HfMoN2 (Pnma)

The starting structure is a calculated one from the Alexandria database (agm005803127).

How was it computed?
We optimised the atoms and lattice with plane-wave r2SCAN in our DFT code, keeping the symmetry. We then ran the hybrid HSE06 (our DFT code) on the result. For comparison we relaxed it with PBEsol (our DFT code) and the machine-learned potential PET-OMat-S.

Computing times, on virtual CPUs of a shared AMD EPYC server
Method | k-points | One run
r2SCAN (our DFT code) | 6×10×3 | 72 s on 1 CPU
r2SCAN (VASP) | 6×10×3 | not given
PBEsol (our DFT code) | 6×10×3 | 55 s on 1 CPU
r2SCAN (our DFT code, second run) | 6×10×3 | 49 s on 1 CPU
HSE06 (our DFT code) | 6×10×3 | 54 s on 8 CPUs
HSE12s (our DFT code) | 6×10×3 | 58 s on 8 CPUs
PET-OMat-S | n/a | under 1 s on 1 CPU
One run is the wall time to compute the 16-atom cell from scratch, at fixed geometry with those k-points, plus any analysis of its bands, orbitals and charges, which differs between methods.

HSE06 tends to make a metal's bands too wide and its moments too large, so a GGA is often nearer to measurement. The density of states is a broadened average over interpolated bands, and can be 20% or more from the value at the Fermi level itself.

Where are the atoms?
data_HfMoN2
_symmetry_space_group_name_H-M 'Pnma'
_symmetry_Int_Tables_number 62
_cell_length_a 5.481
_cell_length_b 3.026
_cell_length_c 10.455
_cell_angle_alpha 90
_cell_angle_beta 90
_cell_angle_gamma 90
loop_
_atom_site_label
_atom_site_fract_x
_atom_site_fract_y
_atom_site_fract_z
N1 0.1578 0.25 0.2438
N2 0.2811 0.25 0.4975
Mo1 0.4295 0.25 0.0939
Hf1 0.0896 0.25 0.8478

What is known of its stability?
At 0 K, PBEsol finds no imaginary vibration at the zone centre.

What does the calculation predict?
Formation energy (eV/atom): r2SCAN gives −1.260, PBEsol gives −1.274, PET-OMat-S gives −1.197
Volume per atom (Å³): r2SCAN gives 10.84, PBEsol gives 10.64, PET-OMat-S gives 10.91
Bulk modulus (GPa): PBEsol gives 313, PET-OMat-S gives 295
Density of states within 0.4 eV of E_F (states/eV per atom): r2SCAN gives 0.25, HSE06 gives 0.19, PBEsol gives 0.27
Shear modulus (GPa): PBEsol gives 175, PET-OMat-S gives 162
Debye temperature from elasticity (K): PBEsol gives 579, PET-OMat-S gives 561
Highest phonon at Γ (cm⁻¹): PBEsol gives 693, PET-OMat-S gives 683

It has no band gap in r2SCAN, and the states at the Fermi level are mainly Mo d and Hf d. It has none in HSE06 or HSE12s either.